Relaxed structures: WMoS4

In a sheet of WMoS4, every W atom was replaced by Nb, Sn or Re. Each began in the structure of WMoS4, and the atoms and the in-plane lattice relaxed within its symmetry.

A sheet of WMoS4, relaxed in PBE (VASP):
12
Lattice="11.0352 0 0 0 3.1855 0 0 0 16.1424" pbc="T T F"
S 3.678 0 6.505
S 9.196 0 6.506
S 0.925 1.593 6.509
S 6.432 1.593 6.502
Mo 0.008 0 8.072
W 5.509 0 8.072
Mo 2.76 1.593 8.072
W 8.275 1.593 8.072
S 3.678 0 9.639
S 9.196 0 9.639
S 0.925 1.593 9.635
S 6.432 1.593 9.643

A sheet of NbMoS4, relaxed in PBE (VASP):
12
Lattice="11.3331 0 0 0 3.2641 0 0 0 16.1543" pbc="T T F"
S 3.687 0 6.501
S 9.526 0 6.5
S 0.948 1.632 6.535
S 6.631 1.632 6.541
Mo 0.037 0 8.077
Nb 5.548 0 8.077
Mo 2.8 1.632 8.077
Nb 8.585 1.632 8.077
S 0.948 1.632 9.619
S 6.631 1.632 9.614
S 3.687 0 9.654
S 9.526 0 9.655

A sheet of SnMoS4, relaxed in PBE (VASP):
12
Lattice="11.9361 0 0 0 3.3951 0 0 0 16.1608" pbc="T T F"
S 6.92 1.698 6.436
S 10.254 0 6.518
S 0.985 1.698 6.506
S 3.714 0 6.554
Mo 0.22 0 8.08
Sn 5.89 0 8.08
Mo 2.757 1.698 8.08
Sn 9.057 1.698 8.08
S 3.714 0 9.607
S 10.254 0 9.643
S 0.985 1.698 9.655
S 6.92 1.698 9.725

A sheet of ReMoS4, relaxed in PBE (VASP):
12
Lattice="11.4129 0 0 0 3.1102 0 0 0 16.1218" pbc="T T F"
S 3.727 0 6.448
S 9.572 0 6.487
S 0.966 1.555 6.492
S 6.706 1.555 6.672
Mo 0.025 0 8.061
Re 5.446 0 8.061
Mo 2.799 1.555 8.061
Re 8.757 1.555 8.061
S 6.706 1.555 9.449
S 9.572 0 9.635
S 0.966 1.555 9.63
S 3.727 0 9.674
